Relaxed structures: MgY

In MgY, every Y atom was replaced by Sc, La or Dy. Each began in the structure of MgY, and the atoms and the lattice relaxed within its symmetry.

MgY (Pm-3m), relaxed in AM05 (Quantum ESPRESSO):
{"group": "Pm-3m", "cell": {"a": 3.773}, "sites": [["Mg", "1b", 0.5, 0.5, 0.5], ["Y", "1a", 0, 0, 0]]}

MgLa (Pm-3m), relaxed in AM05 (Quantum ESPRESSO):
{"group": "Pm-3m", "cell": {"a": 3.923}, "sites": [["La", "1a", 0, 0, 0], ["Mg", "1b", 0.5, 0.5, 0.5]]}

MgDy (Pm-3m), spin-polarized, relaxed in PBEsol (VASP):
{"group": "Pm-3m", "cell": {"a": 3.772}, "sites": [["Dy", "1a", 0, 0, 0], ["Mg", "1b", 0.5, 0.5, 0.5]]}

MgLa (Pm-3m), held on the lattice of MgY, relaxed in PBEsol (VASP):
{"group": "Pm-3m", "cell": {"a": 3.758}, "sites": [["La", "1a", 0, 0, 0], ["Mg", "1b", 0.5, 0.5, 0.5]]}
